Relaxed structures: ZrAuZn4

Biaxial strain was applied to ZrAuZn4 in the (11-20) plane. Positive strain is tensile. The atoms and the rest of the lattice relaxed, so that the only stress is the imposed one.

ZrAuZn4 (P6/mmm), relaxed in HSE06:
{"group": "P6/mmm", "cell": {"a": 4.337, "c": 6.012}, "sites": [["Au", "1b", 0, 0, 0.5], ["Zn", "4h", "1/3", "2/3", 0.2555], ["Zr", "1a", 0, 0, 0]]}

ZrAuZn4 (P6/mmm), -0.8% biaxial strain in the (11-20) plane, relaxed in r2SCAN:
{"group": "Cmmm", "cell": {"a": 4.319, "b": 7.378, "c": 5.953}, "sites": [["Au", "2d", 0, 0, 0.5], ["Zn", "8n", 0, 0.3329, 0.2556], ["Zr", "2a", 0, 0, 0]]}

ZrAuZn4 (P6/mmm), -0.8% biaxial strain in the (11-20) plane, relaxed in PBEsol:
{"group": "Cmmm", "cell": {"a": 4.293, "b": 7.332, "c": 5.899}, "sites": [["Au", "2d", 0, 0, 0.5], ["Zn", "8n", 0, 0.3329, 0.2567], ["Zr", "2a", 0, 0, 0]]}

ZrAuZn4 (P6/mmm), -0.8% biaxial strain in the (11-20) plane, relaxed in HSE06:
{"group": "Cmmm", "cell": {"a": 4.359, "b": 7.452, "c": 5.965}, "sites": [["Au", "2d", 0, 0, 0.5], ["Zn", "8n", 0, 0.3328, 0.2559], ["Zr", "2a", 0, 0, 0]]}

ZrAuZn4 (P6/mmm), +0.8% biaxial strain in the (11-20) plane, relaxed in r2SCAN:
{"group": "Cmmm", "cell": {"a": 4.269, "b": 7.497, "c": 6.049}, "sites": [["Au", "2d", 0, 0, 0.5], ["Zn", "8n", 0, 0.3338, 0.256], ["Zr", "2a", 0, 0, 0]]}

ZrAuZn4 (P6/mmm), +0.8% biaxial strain in the (11-20) plane, relaxed in PBEsol:
{"group": "Cmmm", "cell": {"a": 4.241, "b": 7.45, "c": 5.994}, "sites": [["Au", "2d", 0, 0, 0.5], ["Zn", "8n", 0, 0.3339, 0.2575], ["Zr", "2a", 0, 0, 0]]}

ZrAuZn4 (P6/mmm), +0.8% biaxial strain in the (11-20) plane, relaxed in HSE06:
{"group": "Cmmm", "cell": {"a": 4.315, "b": 7.572, "c": 6.061}, "sites": [["Au", "2d", 0, 0, 0.5], ["Zn", "8n", 0, 0.3339, 0.2553], ["Zr", "2a", 0, 0, 0]]}

ZrAuZn4 (P6/mmm), +1.6% biaxial strain in the (11-20) plane, relaxed in r2SCAN:
{"group": "Cmmm", "cell": {"a": 4.243, "b": 7.557, "c": 6.097}, "sites": [["Au", "2d", 0, 0, 0.5], ["Zn", "8n", 0, 0.3344, 0.2564], ["Zr", "2a", 0, 0, 0]]}

ZrAuZn4 (P6/mmm), +1.6% biaxial strain in the (11-20) plane, relaxed in PBEsol:
{"group": "Cmmm", "cell": {"a": 4.215, "b": 7.509, "c": 6.042}, "sites": [["Au", "2d", 0, 0, 0.5], ["Zn", "8n", 0, 0.3345, 0.2581], ["Zr", "2a", 0, 0, 0]]}

ZrAuZn4 (P6/mmm), +1.6% biaxial strain in the (11-20) plane, relaxed in HSE06:
{"group": "Cmmm", "cell": {"a": 4.292, "b": 7.632, "c": 6.109}, "sites": [["Au", "2d", 0, 0, 0.5], ["Zn", "8n", 0, 0.3345, 0.2551], ["Zr", "2a", 0, 0, 0]]}

ZrAuZn4 (P6/mmm), +1.6% biaxial strain in the (11-20) plane, other dimensions held, relaxed in r2SCAN:
{"group": "Cmmm", "cell": {"a": 4.294, "b": 7.557, "c": 6.097}, "sites": [["Au", "2d", 0, 0, 0.5], ["Zn", "8n", 0, 0.3339, 0.255], ["Zr", "2a", 0, 0, 0]]}

ZrAuZn4 (P6/mmm), +1.6% biaxial strain in the (11-20) plane, other dimensions held, relaxed in PBEsol:
{"group": "Cmmm", "cell": {"a": 4.267, "b": 7.509, "c": 6.042}, "sites": [["Au", "2d", 0, 0, 0.5], ["Zn", "8n", 0, 0.334, 0.2569], ["Zr", "2a", 0, 0, 0]]}

ZrAuZn4 (P6/mmm), +1.6% biaxial strain in the (11-20) plane, other dimensions held, relaxed in HSE06:
{"group": "Cmmm", "cell": {"a": 4.337, "b": 7.632, "c": 6.109}, "sites": [["Au", "2d", 0, 0, 0.5], ["Zn", "8n", 0, 0.334, 0.2544], ["Zr", "2a", 0, 0, 0]]}
